Relaxed structures: Al8C3Si3

One point defect at a time was put into Al8C3Si3: C vacancy (site 3 of 3); Si interstitial. The perfect cell has 28 atoms. Its lattice was held, and the atoms relaxed.

Al8C3Si3 (P1), relaxed in PBEsol (GPAW):
28
Lattice="0 6.9692 0 0.5481 3.4846 -6.2287 -9.5896 -1.7423 -0.3169" pbc="T T T"
Al -7.171 3.484 -6.307
Al -7.171 6.969 -6.307
Al -4.908 5.227 -6.204
Al -4.908 8.711 -6.204
C -2.882 5.227 -5.836
C -2.882 8.711 -5.836
Al -0.947 5.23 -5.377
Al -0.947 8.715 -5.377
Al -8.65 1.746 -4.481
Al -8.65 5.231 -4.481
Si -6.234 1.741 -4.173
Si -6.234 5.226 -4.173
Al -3.462 1.742 -3.832
Al -3.462 5.227 -3.832
Al -1.373 3.483 -2.847
Al -1.373 6.967 -2.847
Al -5.439 3.484 -2.666
C -3.348 3.484 -2.735
Al -5.439 6.968 -2.666
C -3.348 6.969 -2.735
Si -9.215 -0.002 -2.524
Si -9.215 3.483 -2.524
C -5.839 0 -0.791
C -5.839 3.484 -0.791
Al -3.521 0 -0.665
Al -3.521 3.485 -0.665
Si -0.028 3.485 -0.494
Si -0.028 6.969 -0.494

A neutral C vacancy (site 3 of 3) in Al8C3Si3 (P1), 28-atom cell, relaxed in PBEsol (GPAW):
27
Lattice="0 6.9692 0 0.5481 3.4846 -6.2287 -9.5896 -1.7423 -0.3169" pbc="T T T"
Al -4.88 5.302 -6.347
Al -4.781 8.703 -6.216
Al -7.06 3.464 -6.134
C -2.943 5.26 -5.824
C -2.761 8.746 -5.749
Al -0.755 8.697 -5.435
Al -1.094 5.183 -5.198
Al -8.741 4.92 -4.362
Si -6.356 5.529 -4.358
Si -6.326 1.503 -4.313
Al -8.744 1.96 -4.347
Al -3.561 5.247 -3.877
Al -3.259 1.758 -3.751
Al -5.433 3.498 -3.018
Si -0.07 1.731 -2.695
Al -1.448 6.604 -2.67
C -3.386 6.96 -2.693
Al -1.627 3.734 -2.564
Al -5.407 6.968 -2.619
Si -9.135 3.394 -2.166
C -5.57 3.558 -1.062
C -5.801 -0.001 -0.749
Al -3.486 0.029 -0.603
Al -3.409 3.516 -0.619
Si -0.067 0.248 -0.474
Si -0.047 3.148 -0.453
Al -7.491 3.587 -0.284

A neutral Si interstitial in Al8C3Si3 (P1), 28-atom cell, relaxed in PBEsol (GPAW):
29
Lattice="0 6.9692 0 0.5481 3.4846 -6.2287 -9.5896 -1.7423 -0.3169" pbc="T T T"
Al -7.003 3.533 -6.376
Al -4.858 5.329 -6.205
Al -4.851 8.709 -6.228
C -2.862 8.768 -5.86
C -2.877 5.305 -5.847
Al -0.99 5.175 -5.427
Al -0.959 8.858 -5.232
Al -8.586 2.189 -4.575
Al -8.661 4.912 -4.633
Si -6.123 2.028 -4.138
Si -6.138 5.024 -4.126
Si -7.469 7.007 -3.98
Al -3.406 1.818 -3.86
Al -3.349 5.284 -3.807
Al -1.288 3.388 -2.959
Al -1.282 7.226 -2.916
C -3.253 7.047 -2.764
C -3.258 3.541 -2.71
Al -5.295 7.022 -2.716
Si -9.353 3.555 -2.553
Al -5.285 3.528 -2.461
Si -9.072 0.101 -2.257
C -5.684 0.053 -0.826
Al -3.518 0.053 -0.682
C -6.016 3.528 -0.709
Al -3.075 3.568 -0.633
Si -0.273 3.602 -0.487
Si -0.11 7.002 -0.5
Al -7.919 3.516 -0.355
